Relaxed structures: LuCu5

In LuCu5, one Cu atom in 20 (16-fold site) was replaced by Fe, Zn or Pd. All runs used one cell of 24 atoms, in which the atoms and the lattice relaxed.

LuCu5 (F-43m), relaxed in PBE:
{"group": "F-43m", "cell": {"a": 6.996}, "sites": [["Cu", "4d", 0.25, 0.25, 0.75], ["Cu", "16e", 0.1241, 0.1241, 0.3759], ["Lu", "4a", 0, 0, 0]]}

Fe substituting for Cu (16-fold site) in LuCu5 (F-43m), 1 in 20, spin-polarized, relaxed in PBE:
{"group": "P-43m", "cell": {"a": 7.0}, "sites": [["Cu", "3d", 0, 0, 0.5], ["Cu", "4e", 0.1263, 0.1263, 0.1263], ["Cu", "12i", 0.128, 0.3751, 0.3751], ["Fe", "1b", 0.5, 0.5, 0.5], ["Lu", "4e", 0.2482, 0.2482, 0.7518]]}

Fe substituting for Cu (16-fold site) in LuCu5 (F-43m), 1 in 20, spin-polarized, relaxed in r2SCAN:
{"group": "P-43m", "cell": {"a": 6.916}, "sites": [["Cu", "3d", 0, 0, 0.5], ["Cu", "4e", 0.1264, 0.1264, 0.1264], ["Cu", "12i", 0.1281, 0.3751, 0.3751], ["Fe", "1b", 0.5, 0.5, 0.5], ["Lu", "4e", 0.247, 0.247, 0.753]]}

Zn substituting for Cu (16-fold site) in LuCu5 (F-43m), 1 in 20, relaxed in PBE:
{"group": "P-43m", "cell": {"a": 7.011}, "sites": [["Cu", "3d", 0, 0, 0.5], ["Cu", "4e", 0.1259, 0.1259, 0.1259], ["Cu", "12i", 0.1257, 0.3739, 0.3739], ["Lu", "4e", 0.2479, 0.2479, 0.7521], ["Zn", "1b", 0.5, 0.5, 0.5]]}

Zn substituting for Cu (16-fold site) in LuCu5 (F-43m), 1 in 20, relaxed in r2SCAN:
{"group": "P-43m", "cell": {"a": 6.919}, "sites": [["Cu", "3d", 0, 0, 0.5], ["Cu", "4e", 0.126, 0.126, 0.126], ["Cu", "12i", 0.1258, 0.3739, 0.3739], ["Lu", "4e", 0.2479, 0.2479, 0.7521], ["Zn", "1b", 0.5, 0.5, 0.5]]}

Pd substituting for Cu (16-fold site) in LuCu5 (F-43m), 1 in 20, relaxed in PBE:
{"group": "P-43m", "cell": {"a": 7.004}, "sites": [["Cu", "3d", 0, 0, 0.5], ["Cu", "4e", 0.1258, 0.1258, 0.1258], ["Cu", "12i", 0.1243, 0.3733, 0.3733], ["Lu", "4e", 0.2507, 0.2507, 0.7493], ["Pd", "1b", 0.5, 0.5, 0.5]]}

Pd substituting for Cu (16-fold site) in LuCu5 (F-43m), 1 in 20, relaxed in r2SCAN:
{"group": "P-43m", "cell": {"a": 6.914}, "sites": [["Cu", "3d", 0, 0, 0.5], ["Cu", "4e", 0.1259, 0.1259, 0.1259], ["Cu", "12i", 0.1243, 0.3732, 0.3732], ["Lu", "4e", 0.2503, 0.2503, 0.7497], ["Pd", "1b", 0.5, 0.5, 0.5]]}
